Relaxed structures: HfSnSiGeO8

In HfSnSiGeO8, every Sn atom was replaced by Ti, Zr, W or Pb. Each began in the structure of HfSnSiGeO8, and the atoms and the lattice relaxed within its symmetry.

HfTiSiGeO8 (Imm2), held on the lattice of HfSnSiGeO8, relaxed in PBEsol (VASP):
{"group": "Imm2", "cell": {"a": 6.413, "b": 6.518, "c": 5.997}, "sites": [["Ge", "2a", 0, 0, 0.5018], ["Hf", "2b", 0, 0.5, 0.7483], ["O", "4c", 0.2054, 0.5, 0.0126], ["O", "4c", 0.209, 0.5, 0.4874], ["O", "4d", 0, 0.1824, 0.7658], ["O", "4d", 0, 0.1836, 0.2357], ["Si", "2a", 0, 0, 0.9966], ["Ti", "2b", 0, 0.5, 0.2503]]}
